Triclinic In2Al3GaAs4Sb2 from first principles

In2Al3GaAs4Sb2 was built from InAl2P2Sb (Cm; itself made from AlP by substitution) by replacing P by As, then replacing 25% of the Al by Ga in an ordered pattern.

Method
Structure relaxed by r2SCAN in our DFT code. Relaxed separately: the hybrid HSE06 (our DFT code) and PBEsol (our DFT code).

Computing times, on virtual CPUs of a shared AMD EPYC server
Method | k-points | One run
r2SCAN (our DFT code) | 4×4×4 | 3 min on 1 CPU
PBEsol (our DFT code) | 4×4×4 | 1.9 min on 1 CPU
r2SCAN+rVV10 (our DFT code) | 4×4×4 | 63 s on 2 CPUs
TASK (VASP) | 4×4×4 | not given
HSE06 (our DFT code) | 2×2×2 | 79 s on 1 CPU
One run is the wall time to compute the 12-atom cell from scratch, at fixed geometry with those k-points, plus any analysis of its bands, orbitals and charges, which differs between methods. Semilocal runs correct the energies, forces and stresses of HSE06 (our DFT code) for a coarse k-mesh, and a single run's time leaves them out.

Spin-orbit coupling is left out of the properties listed below, though the crystal holds Sb. The HSE06 k-mesh is coarse, which can put its gap about 0.05 eV off.

Structure
data_In2Al3GaAs4Sb2
_symmetry_space_group_name_H-M 'P1'
_symmetry_Int_Tables_number 1
_cell_length_a 7.288
_cell_length_b 7.318
_cell_length_c 7.324
_cell_angle_alpha 99.89
_cell_angle_beta 99.45
_cell_angle_gamma 119.81
loop_
_atom_site_label
_atom_site_fract_x
_atom_site_fract_y
_atom_site_fract_z
Ga1 0.9882 0.9913 0.0104
Al1 0.4856 0.4882 0.5129
Al2 0.3329 0.6798 0.9936
Al3 0.8332 0.1792 0.4939
As1 0.2067 0.5286 0.6322
As2 0.7079 0.0289 0.1319
As3 0.0552 0.7202 0.1124
As4 0.5552 0.2188 0.6128
In1 0.6809 0.3304 0.9949
In2 0.1803 0.83 0.4942
Sb1 0.3623 0.3779 0.1308
Sb2 0.8616 0.8766 0.63

Stability
At 0 K, PBEsol finds no imaginary vibration at the zone centre.

Properties
Property | Method and value
Band gap (eV) | r2SCAN gives 1.04, HSE06 gives 1.36, PBEsol gives 0.55
Formation energy (eV/atom) | r2SCAN gives −0.414, HSE06 gives −0.409, PBEsol gives −0.243
Volume per atom (Å³) | r2SCAN gives 26.61, HSE06 gives 26.63, PBEsol gives 26.40
Bulk modulus (GPa) | r2SCAN gives 62, PBEsol gives 60

In r2SCAN the gap is direct in this ordered cell; the valence edge is mainly Sb p and As p; the conduction edge is mainly As s, Al s and In s.